Relaxed structures: MgHg2Zn2Te5

In MgHg2Zn2Te5, every Te atom was replaced by S or Se. Each began in the structure of MgHg2Zn2Te5, and the atoms and the lattice relaxed within its symmetry.

MgHg2Zn2Te5 (Imm2), relaxed in PBEsol+D3(BJ)+U (VASP):
{"group": "Imm2", "cell": {"a": 4.4, "b": 4.412, "c": 31.225}, "sites": [["Hg", "2b", 0, 0.5, 0.2933], ["Hg", "2b", 0, 0.5, 0.9007], ["Mg", "2b", 0, 0.5, 0.5065], ["Te", "2a", 0, 0, 0.0591], ["Te", "2a", 0, 0, 0.2395], ["Te", "2a", 0, 0, 0.455], ["Te", "2a", 0, 0, 0.6497], ["Te", "2a", 0, 0, 0.8472], ["Zn", "2b", 0, 0.5, 0.1042], ["Zn", "2b", 0, 0.5, 0.6948]]}

MgHg2Zn2Te5 (Imm2), relaxed in LDA (CP2K):
{"group": "Imm2", "cell": {"a": 4.433, "b": 4.442, "c": 31.502}, "sites": [["Hg", "2a", 0, 0, 0.2937], ["Hg", "2a", 0, 0, 0.9004], ["Mg", "2a", 0, 0, 0.5062], ["Te", "2b", 0, 0.5, 0.0589], ["Te", "2b", 0, 0.5, 0.2402], ["Te", "2b", 0, 0.5, 0.4543], ["Te", "2b", 0, 0.5, 0.6498], ["Te", "2b", 0, 0.5, 0.8473], ["Zn", "2a", 0, 0, 0.1042], ["Zn", "2a", 0, 0, 0.6951]]}

MgHg2Zn2S5 (Imm2), relaxed in HSE06 (our DFT code):
{"group": "Imm2", "cell": {"a": 3.993, "b": 3.997, "c": 28.551}, "sites": [["Hg", "2b", 0, 0.5, 0.293], ["Hg", "2b", 0, 0.5, 0.9034], ["Mg", "2b", 0, 0.5, 0.5078], ["S", "2a", 0, 0, 0.0575], ["S", "2a", 0, 0, 0.2377], ["S", "2a", 0, 0, 0.4588], ["S", "2a", 0, 0, 0.6479], ["S", "2a", 0, 0, 0.8483], ["Zn", "2b", 0, 0.5, 0.1027], ["Zn", "2b", 0, 0.5, 0.6929]]}

MgHg2Zn2S5 (Imm2), relaxed in PBEsol (our DFT code):
{"group": "Imm2", "cell": {"a": 3.952, "b": 3.959, "c": 28.363}, "sites": [["Hg", "2b", 0, 0.5, 0.2923], ["Hg", "2b", 0, 0.5, 0.903], ["Mg", "2b", 0, 0.5, 0.5083], ["S", "2a", 0, 0, 0.0589], ["S", "2a", 0, 0, 0.2368], ["S", "2a", 0, 0, 0.4587], ["S", "2a", 0, 0, 0.6482], ["S", "2a", 0, 0, 0.8478], ["Zn", "2b", 0, 0.5, 0.1034], ["Zn", "2b", 0, 0.5, 0.6926]]}

MgHg2Zn2S5 (Imm2), relaxed in r2SCAN (our DFT code):
{"group": "Imm2", "cell": {"a": 3.973, "b": 3.98, "c": 28.612}, "sites": [["Hg", "2b", 0, 0.5, 0.2922], ["Hg", "2b", 0, 0.5, 0.9035], ["Mg", "2b", 0, 0.5, 0.5086], ["S", "2a", 0, 0, 0.0585], ["S", "2a", 0, 0, 0.2364], ["S", "2a", 0, 0, 0.4596], ["S", "2a", 0, 0, 0.6479], ["S", "2a", 0, 0, 0.848], ["Zn", "2b", 0, 0.5, 0.1031], ["Zn", "2b", 0, 0.5, 0.6922]]}

MgHg2Zn2Se5 (Imm2), relaxed in PBEsol (our DFT code):
{"group": "Imm2", "cell": {"a": 4.148, "b": 4.156, "c": 29.673}, "sites": [["Hg", "2a", 0, 0, 0.2929], ["Hg", "2a", 0, 0, 0.9024], ["Mg", "2a", 0, 0, 0.5075], ["Se", "2b", 0, 0.5, 0.0585], ["Se", "2b", 0, 0.5, 0.238], ["Se", "2b", 0, 0.5, 0.4575], ["Se", "2b", 0, 0.5, 0.6486], ["Se", "2b", 0, 0.5, 0.8478], ["Zn", "2a", 0, 0, 0.1034], ["Zn", "2a", 0, 0, 0.6934]]}

MgHg2Zn2Se5 (Imm2), relaxed in r2SCAN (our DFT code):
{"group": "Imm2", "cell": {"a": 4.169, "b": 4.176, "c": 29.907}, "sites": [["Hg", "2b", 0, 0.5, 0.2928], ["Hg", "2b", 0, 0.5, 0.9029], ["Mg", "2b", 0, 0.5, 0.5078], ["Se", "2a", 0, 0, 0.0581], ["Se", "2a", 0, 0, 0.2376], ["Se", "2a", 0, 0, 0.4584], ["Se", "2a", 0, 0, 0.6483], ["Se", "2a", 0, 0, 0.848], ["Zn", "2b", 0, 0.5, 0.1031], ["Zn", "2b", 0, 0.5, 0.6931]]}

MgHg2Zn2Se5 (Imm2), relaxed in PBEsol+D3(BJ)+U (VASP):
{"group": "Imm2", "cell": {"a": 4.094, "b": 4.105, "c": 29.346}, "sites": [["Hg", "2b", 0, 0.5, 0.292], ["Hg", "2b", 0, 0.5, 0.9027], ["Mg", "2b", 0, 0.5, 0.5084], ["Se", "2a", 0, 0, 0.0595], ["Se", "2a", 0, 0, 0.2366], ["Se", "2a", 0, 0, 0.4584], ["Se", "2a", 0, 0, 0.6484], ["Se", "2a", 0, 0, 0.8475], ["Zn", "2b", 0, 0.5, 0.1037], ["Zn", "2b", 0, 0.5, 0.6927]]}

MgHg2Zn2Se5 (Imm2), relaxed in LDA (CP2K):
{"group": "Imm2", "cell": {"a": 4.119, "b": 4.128, "c": 29.458}, "sites": [["Hg", "2a", 0, 0, 0.2927], ["Hg", "2a", 0, 0, 0.902], ["Mg", "2a", 0, 0, 0.5075], ["Se", "2b", 0, 0.5, 0.059], ["Se", "2b", 0, 0.5, 0.238], ["Se", "2b", 0, 0.5, 0.4571], ["Se", "2b", 0, 0.5, 0.6488], ["Se", "2b", 0, 0.5, 0.8476], ["Zn", "2a", 0, 0, 0.1037], ["Zn", "2a", 0, 0, 0.6935]]}
